Computed properties of PbHg4Se3Te2 (R3m)

This crystal was built from CdZn4Se3Te2 (R3m; itself made from ZnSe by substitution) by replacing Cd by Pb, then replacing Zn by Hg.

The geometry is from rev-vdW-DF2 (VASP, 450 eV cutoff) under symmetry constraints.

Computing times, on virtual CPUs of a shared server
Method | k-points | One run
rev-vdW-DF2 (VASP) | 6×6×6 | 2.1 min on 6 CPUs
One run is the wall time to compute the 10-atom cell from scratch, at fixed geometry with those k-points, plus any analysis of its bands, orbitals and charges, which differs between methods.

A machine-learned potential finds that this structure, once disturbed, distorts and gains at least 50 meV per atom.

Formation energy (eV/atom): rev-vdW-DF2 gives −0.100
Volume per atom (Å³): rev-vdW-DF2 gives 34.13

It has no band gap in rev-vdW-DF2.

The crystal is trigonal (R3m). Its primitive cell in extended XYZ format, in Å:
10
Lattice="-4.4843 0 0 2.2422 -3.8835 0 2.2422 1.2945 19.5965" pbc="T T T"
Hg 2.242 -1.295 15.041
Hg 0 0 11.566
Hg 0 -2.589 8.045
Hg -2.242 -1.295 4.567
Se 0 0 14.327
Se 0 -2.589 10.788
Se -2.242 -1.295 7.271
Pb 0 0 0.038
Te 2.242 -1.295 18
Te 0 0 3.44